Relaxed structures: Ni2GeSi

In Ni2GeSi, every Ni atom was replaced by Co, Pd or Pt. Each began in the structure of Ni2GeSi, and the atoms and the lattice relaxed within its symmetry.

Ni2GeSi (P4/mmm), unstable to distortion according to a learned potential, relaxed in PBE (GPAW):
{"group": "P4/mmm", "cell": {"a": 2.781, "c": 6.57}, "sites": [["Ge", "1d", 0.5, 0.5, 0.5], ["Ni", "2g", 0, 0, 0.2054], ["Si", "1c", 0.5, 0.5, 0]]}

Ni2GeSi (P4/mmm), unstable to distortion according to a learned potential, relaxed in AM05 (VASP) (doubtful: it relaxed to a cell whose proportions differ from the given one's by over 8%):
{"group": "P4/mmm", "cell": {"a": 2.828, "c": 5.97}, "sites": [["Ge", "1d", 0.5, 0.5, 0.5], ["Ni", "2g", 0, 0, 0.2146], ["Si", "1c", 0.5, 0.5, 0]]}

Co2GeSi (P4/mmm), spin-polarized, unstable to distortion according to a learned potential, relaxed in AM05 (VASP):
{"group": "P4/mmm", "cell": {"a": 2.725, "c": 6.025}, "sites": [["Co", "2g", 0, 0, 0.2245], ["Ge", "1d", 0.5, 0.5, 0.5], ["Si", "1c", 0.5, 0.5, 0]]}

Pd2GeSi (P4/mmm), relaxed in AM05 (VASP):
{"group": "P4/mmm", "cell": {"a": 3.009, "c": 6.447}, "sites": [["Ge", "1d", 0.5, 0.5, 0.5], ["Pd", "2g", 0, 0, 0.2156], ["Si", "1c", 0.5, 0.5, 0]]}

Pt2GeSi (P4/mmm), unstable to distortion according to a learned potential, relaxed in AM05 (VASP):
{"group": "P4/mmm", "cell": {"a": 2.94, "c": 7.017}, "sites": [["Ge", "1d", 0.5, 0.5, 0.5], ["Pt", "2g", 0, 0, 0.2039], ["Si", "1c", 0.5, 0.5, 0]]}

Pd2GeSi (P4/mmm), held on the lattice of Ni2GeSi, relaxed in PBE (GPAW):
{"group": "P4/mmm", "cell": {"a": 2.783, "c": 6.562}, "sites": [["Ge", "1d", 0.5, 0.5, 0.5], ["Pd", "2g", 0, 0, 0.2304], ["Si", "1c", 0.5, 0.5, 0]]}

Pd2GeSi (P4/mmm), held on the lattice of Ni2GeSi, relaxed in AM05 (VASP) (doubtful: it relaxed to a cell whose proportions differ from the given one's by over 8%):
{"group": "P4/mmm", "cell": {"a": 2.829, "c": 5.967}, "sites": [["Ge", "1d", 0.5, 0.5, 0.5], ["Pd", "2g", 0, 0, 0.2329], ["Si", "1c", 0.5, 0.5, 0]]}
